Computed properties of ZrTaCrC (P-6m2)

The starting structure is that of Nb2AlC (P6_3/mmc), with Al replaced by Ta and Nb replaced by equal parts of Zr and Cr in one ordered arrangement.

r2SCAN: meta-GGA DFT (VASP), gave the structure
PBEsol: plane-wave DFT (VASP), relaxed for itself
PET-OMat-S: machine-learned potential, relaxed for itself

Computing times, on virtual CPUs of a shared Intel Xeon server
Method | k-points | One run
r2SCAN (VASP) | 15×15×3 | not given
r2SCAN (GPAW) | 15×15×3 | 6.7 min on 8 CPUs
PBEsol (VASP) | 15×15×3 | not given
TPSS (VASP) | 15×15×3 | not given
PET-OMat-S | n/a | under 1 s on 1 CPU
PBEsol+DMFT (w2dynamics) | 14×14×4 | not given
One run is the wall time to compute the 8-atom cell from scratch, at fixed geometry with those k-points, plus any analysis of its bands, orbitals and charges, which differs between methods. DMFT's k-points and times are for primitive cells, which can have fewer atoms, and one run covers its bands and all the iterations of its loop.

A machine-learned potential finds that this structure, once disturbed, distorts and gains at least 63 meV per atom. r2SCAN tends to overstate a metal's moments. The formation energy's elemental references include diamond-cubic C. The density of states is a broadened average over interpolated bands, and can be 20% or more from the value at the Fermi level itself. The spins were started parallel, and another order may lie lower.

data_ZrTaCrC
_symmetry_space_group_name_H-M 'P-6m2'
_symmetry_Int_Tables_number 187
_cell_length_a 3.043
_cell_length_b 3.043
_cell_length_c 14.835
_cell_angle_alpha 90
_cell_angle_beta 90
_cell_angle_gamma 120
loop_
_atom_site_label
_atom_site_fract_x
_atom_site_fract_y
_atom_site_fract_z
C1 0 0 0.2753
Cr1 0.6667 0.3333 0.3401
Zr1 0.3333 0.6667 0.1761
Ta1 0.3333 0.6667 0.5
Ta2 0.6667 0.3333 0

At 0 K, PET-OMat-S finds it unstable, with imaginary vibration at the zone centre (down to 57i cm⁻¹).

Property | Method and value
Formation energy (eV/atom) | r2SCAN gives −0.040, PBEsol gives −0.067, PET-OMat-S gives −0.071
Spin moment per atom (μB) | r2SCAN gives 0.46, PBEsol gives 0.13
Volume per atom (Å³) | r2SCAN gives 14.87, PBEsol gives 14.11, PET-OMat-S gives 14.56
Density of states at E_F (states/eV per atom) | r2SCAN gives 0.76, PBEsol gives 1.06

It has no band gap in r2SCAN, and the states at the Fermi level are mainly Cr d and Ta d. RPA@PBEsol in the program VASP has no result, as its orbitals don't keep the cell's spin state. Dynamical mean-field theory (PBEsol+DMFT in w2dynamics; U = 4.5 eV and J = 0.7 eV on Cr d) describes the paramagnet at 600 K. Such results depend on U and J. The paramagnet is a Fermi liquid. It has a mass enhancement of 1.3 and no large unscreened d moment.